Computed properties of Ag2CuGa2 (C2/m)

This crystal was built from Ag2CuAl2 (C2/m; itself made from Ag by substitution) by replacing Al by Ga.

Method
We optimised the atoms and lattice with plane-wave PBEsol in VASP, keeping the symmetry. For comparison we relaxed it with r2SCAN (GPAW).

Computing times, on virtual CPUs of a shared Intel Xeon server
Method | k-points | One run
PBEsol (VASP) | 12×12×9 | not given
r2SCAN (GPAW) | 12×12×9 | 7.7 min on 8 CPUs
RPA@r2SCAN (VASP) | n/a | not given
One run is the wall time to compute the 5-atom cell from scratch, at fixed geometry with those k-points, plus any analysis of its bands, orbitals and charges, which differs between methods. The RPA's time for a cell covers about twenty starts of its program, on the primitive cell and several k-meshes, which count as one run.

A machine-learned potential finds that this structure, once disturbed, distorts and gains at least 11 meV per atom. The density of states is a broadened average over interpolated bands, and can be 20% or more from the value at the Fermi level itself.

Structure
data_Ag2CuGa2
_symmetry_space_group_name_H-M 'C2/m'
_symmetry_Int_Tables_number 12
_cell_length_a 8.741
_cell_length_b 3.806
_cell_length_c 6.248
_cell_angle_alpha 90
_cell_angle_beta 132.79
_cell_angle_gamma 90
loop_
_atom_site_label
_atom_site_fract_x
_atom_site_fract_y
_atom_site_fract_z
Ga1 0.2079 0 0.3062
Cu1 0 0 0.5
Ag1 0.408 0 0.1165

Properties
Formation energy (eV/atom): PBEsol gives −0.009
Volume per atom (Å³): PBEsol gives 15.25, r2SCAN gives 15.62
Density of states at E_F (states/eV per atom): PBEsol gives 0.30, r2SCAN gives 0.28

It has no band gap in PBEsol. The machine-learned potential PET-OMat-S has no result, as it relaxes the crystal to another structure.

Stability
The RPA's numerical error is about 5 meV per atom in a crystal with a clear gap and 15 in one without, or at times three times that, so it doesn't resolve smaller differences. In RPA@r2SCAN (VASP), at the PBEsol geometry and so with some strain energy, this crystal's formation energy from the elements is 0.028 eV/atom.